Relaxed structures: AcAgOSe

Biaxial strain was applied to AcAgOSe in the (110) plane. Positive strain is tensile. Indices refer to the conventional cell of the ordered crystal (P4/nmm). The atoms and the rest of the lattice relaxed, so that the only stress is the imposed one.

AcAgOSe (P4/nmm), relaxed in PBEsol (our DFT code):
{"group": "P4/nmm", "origin": 2, "cell": {"a": 4.203, "c": 9.233}, "sites": [["Ac", "2c", 0.25, 0.25, 0.6376], ["Ag", "2a", 0.25, 0.75, 0], ["O", "2b", 0.25, 0.75, 0.5], ["Se", "2c", 0.25, 0.25, 0.1881]]}

AcAgOSe (P4/nmm), relaxed in LDA (VASP):
{"group": "P4/nmm", "origin": 2, "cell": {"a": 4.172, "c": 9.12}, "sites": [["Ac", "2c", 0.25, 0.25, 0.6392], ["Ag", "2a", 0.25, 0.75, 0], ["O", "2b", 0.25, 0.75, 0.5], ["Se", "2c", 0.25, 0.25, 0.1876]]}

AcAgOSe (P4/nmm), relaxed in r2SCAN+D3(BJ) (our DFT code):
{"group": "P4/nmm", "origin": 2, "cell": {"a": 4.225, "c": 9.404}, "sites": [["Ac", "2c", 0.25, 0.25, 0.6357], ["Ag", "2a", 0.25, 0.75, 0], ["O", "2b", 0.25, 0.75, 0.5], ["Se", "2c", 0.25, 0.25, 0.1884]]}

AcAgOSe (P4/nmm), +0.5% biaxial strain in the (110) plane, relaxed in r2SCAN (our DFT code):
{"group": "Cmme", "cell": {"a": 5.977, "b": 6.029, "c": 9.555}, "sites": [["Ac", "4g", 0, 0.25, 0.6338], ["Ag", "4a", 0.25, 0, 0], ["O", "4b", 0.25, 0, 0.5], ["Se", "4g", 0, 0.25, 0.1875]]}

AcAgOSe (P4/nmm), +0.5% biaxial strain in the (110) plane, relaxed in PBEsol (our DFT code):
{"group": "Cmme", "cell": {"a": 5.922, "b": 5.974, "c": 9.28}, "sites": [["Ac", "4g", 0, 0.25, 0.6371], ["Ag", "4a", 0.25, 0, 0], ["O", "4b", 0.25, 0, 0.5], ["Se", "4g", 0, 0.25, 0.1878]]}

AcAgOSe (P4/nmm), +0.5% biaxial strain in the (110) plane, relaxed in LDA (VASP):
{"group": "Cmme", "cell": {"a": 5.877, "b": 5.929, "c": 9.166}, "sites": [["Ac", "4g", 0, 0.25, 0.6387], ["Ag", "4a", 0.25, 0, 0], ["O", "4b", 0.25, 0, 0.5], ["Se", "4g", 0, 0.25, 0.1873]]}

AcAgOSe (P4/nmm), +0.5% biaxial strain in the (110) plane, relaxed in r2SCAN+D3(BJ) (our DFT code):
{"group": "Cmme", "cell": {"a": 5.953, "b": 6.005, "c": 9.451}, "sites": [["Ac", "4g", 0, 0.25, 0.6352], ["Ag", "4a", 0.25, 0, 0], ["O", "4b", 0.25, 0, 0.5], ["Se", "4g", 0, 0.25, 0.1881]]}

AcAgOSe (P4/nmm), +1% biaxial strain in the (110) plane, relaxed in r2SCAN (our DFT code):
{"group": "Cmme", "cell": {"a": 5.956, "b": 6.059, "c": 9.603}, "sites": [["Ac", "4g", 0, 0.25, 0.6333], ["Ag", "4a", 0.25, 0, 0], ["O", "4b", 0.25, 0, 0.5], ["Se", "4g", 0, 0.25, 0.1872]]}

AcAgOSe (P4/nmm), +1% biaxial strain in the (110) plane, relaxed in PBEsol (our DFT code):
{"group": "Cmme", "cell": {"a": 5.901, "b": 6.004, "c": 9.326}, "sites": [["Ac", "4g", 0, 0.25, 0.6366], ["Ag", "4a", 0.25, 0, 0], ["O", "4b", 0.25, 0, 0.5], ["Se", "4g", 0, 0.25, 0.1874]]}

AcAgOSe (P4/nmm), +1% biaxial strain in the (110) plane, relaxed in LDA (VASP):
{"group": "Cmme", "cell": {"a": 5.854, "b": 5.958, "c": 9.211}, "sites": [["Ac", "4g", 0, 0.25, 0.6382], ["Ag", "4a", 0.25, 0, 0], ["O", "4b", 0.25, 0, 0.5], ["Se", "4g", 0, 0.25, 0.1869]]}

AcAgOSe (P4/nmm), +1% biaxial strain in the (110) plane, relaxed in r2SCAN+D3(BJ) (our DFT code):
{"group": "Cmme", "cell": {"a": 5.931, "b": 6.035, "c": 9.498}, "sites": [["Ac", "4g", 0, 0.25, 0.6347], ["Ag", "4a", 0.25, 0, 0], ["O", "4b", 0.25, 0, 0.5], ["Se", "4g", 0, 0.25, 0.1878]]}

AcAgOSe (P4/nmm), +1.5% biaxial strain in the (110) plane, relaxed in r2SCAN (our DFT code):
{"group": "Cmme", "cell": {"a": 5.935, "b": 6.089, "c": 9.65}, "sites": [["Ac", "4g", 0, 0.25, 0.6328], ["Ag", "4a", 0.25, 0, 0], ["O", "4b", 0.25, 0, 0.5], ["Se", "4g", 0, 0.25, 0.187]]}

AcAgOSe (P4/nmm), +1.5% biaxial strain in the (110) plane, relaxed in PBEsol (our DFT code):
{"group": "Cmme", "cell": {"a": 5.88, "b": 6.034, "c": 9.372}, "sites": [["Ac", "4g", 0, 0.25, 0.636], ["Ag", "4a", 0.25, 0, 0], ["O", "4b", 0.25, 0, 0.5], ["Se", "4g", 0, 0.25, 0.187]]}

AcAgOSe (P4/nmm), +1.5% biaxial strain in the (110) plane, relaxed in LDA (VASP):
{"group": "Cmme", "cell": {"a": 5.832, "b": 5.988, "c": 9.257}, "sites": [["Ac", "4g", 0, 0.25, 0.6377], ["Ag", "4a", 0.25, 0, 0], ["O", "4b", 0.25, 0, 0.5], ["Se", "4g", 0, 0.25, 0.1865]]}

AcAgOSe (P4/nmm), +1.5% biaxial strain in the (110) plane, relaxed in r2SCAN+D3(BJ) (our DFT code):
{"group": "Cmme", "cell": {"a": 5.91, "b": 6.065, "c": 9.545}, "sites": [["Ac", "4g", 0, 0.25, 0.6342], ["Ag", "4a", 0.25, 0, 0], ["O", "4b", 0.25, 0, 0.5], ["Se", "4g", 0, 0.25, 0.1875]]}

AcAgOSe (P4/nmm), +1.5% biaxial strain in the (110) plane, other dimensions held, relaxed in r2SCAN (our DFT code):
{"group": "Cmme", "cell": {"a": 5.999, "b": 6.089, "c": 9.65}, "sites": [["Ac", "4g", 0, 0.25, 0.6321], ["Ag", "4a", 0.25, 0, 0], ["O", "4b", 0.25, 0, 0.5], ["Se", "4g", 0, 0.25, 0.1867]]}

AcAgOSe (P4/nmm), +1.5% biaxial strain in the (110) plane, other dimensions held, relaxed in PBEsol (our DFT code):
{"group": "Cmme", "cell": {"a": 5.944, "b": 6.034, "c": 9.372}, "sites": [["Ac", "4g", 0, 0.25, 0.6353], ["Ag", "4a", 0.25, 0, 0], ["O", "4b", 0.25, 0, 0.5], ["Se", "4g", 0, 0.25, 0.1866]]}

AcAgOSe (P4/nmm), +1.5% biaxial strain in the (110) plane, other dimensions held, relaxed in LDA (VASP):
{"group": "Cmme", "cell": {"a": 5.899, "b": 5.988, "c": 9.257}, "sites": [["Ac", "4g", 0, 0.25, 0.6369], ["Ag", "4a", 0.25, 0, 0], ["O", "4b", 0.25, 0, 0.5], ["Se", "4g", 0, 0.25, 0.186]]}

AcAgOSe (P4/nmm), +1.5% biaxial strain in the (110) plane, other dimensions held, relaxed in r2SCAN+D3(BJ) (our DFT code):
{"group": "Cmme", "cell": {"a": 5.975, "b": 6.065, "c": 9.545}, "sites": [["Ac", "4g", 0, 0.25, 0.6335], ["Ag", "4a", 0.25, 0, 0], ["O", "4b", 0.25, 0, 0.5], ["Se", "4g", 0, 0.25, 0.1872]]}
